Crystal record: K2SbNbO6 (Pm)

This crystal was derived from K2TaNbO6 (Pmm2; itself made from KNbO3 by substitution) by replacing Ta by Sb.

How was it computed?
The geometry is from r2SCAN (VASP, 520 eV cutoff) under symmetry constraints. Single-point runs followed with the hybrid PBE0@PBE (GPAW). Values from PBEsol (VASP) follow a separate relaxation.

Computing times, on virtual CPUs of a shared Intel Xeon server
Method | k-points | One run
r2SCAN (VASP) | 7×4×7 | not given
r2SCAN (GPAW) | 7×4×7 | 6.6 min on 8 CPUs
PBEsol (VASP) | 7×4×7 | not given
r2SCAN+rVV10 (VASP) | 7×4×7 | not given
PBE0@PBE (GPAW) | 4×2×4 | 4.8 min on 4 CPUs
One run is the wall time to compute the 10-atom cell from scratch, at fixed geometry with those k-points, plus any analysis of its bands, orbitals and charges, which differs between methods.

To within 0.02 Å, the relaxed crystal has the higher symmetry Amm2. In a test of crystals so near a higher symmetry, about one in twenty had stopped over 1 meV per atom short of its minimum.

What does the calculation predict?
Band gap (eV): r2SCAN gives 1.24, PBE0@PBE gives 3.20, PBEsol gives 0.62
Formation energy (eV/atom): r2SCAN gives −2.304, PBEsol gives −2.145
Volume per atom (Å³): r2SCAN gives 12.67, PBEsol gives 12.66
Mean static permittivity: PBEsol gives 30.8
Bulk modulus (GPa): PBEsol gives 153
Harmonic-mean electron mass (m_e): r2SCAN gives 0.274, PBEsol gives 0.253

In r2SCAN the gap is indirect; the valence edge is mainly O p. In GPAW, r2SCAN gives a band gap of 1.39 eV.

What is known of its stability?
At 0 K, PBEsol finds no imaginary vibration at the zone centre.

Where are the atoms?
data_K2SbNbO6
_symmetry_space_group_name_H-M 'Pm'
_symmetry_Int_Tables_number 6
_cell_length_a 3.997
_cell_length_b 7.93
_cell_length_c 3.998
_cell_angle_alpha 90
_cell_angle_beta 90.06
_cell_angle_gamma 90
loop_
_atom_site_label
_atom_site_fract_x
_atom_site_fract_y
_atom_site_fract_z
O1 0.5087 0 0.9792
O2 0.003 0.2507 0.9838
O3 0.0077 0 0.4782
O4 0.501 0.5 0.9869
O5 0.0001 0.5 0.4859
K1 0.497 0.2515 0.49
Nb1 0.9816 0 0.0056
Sb1 0.0007 0.5 0.9862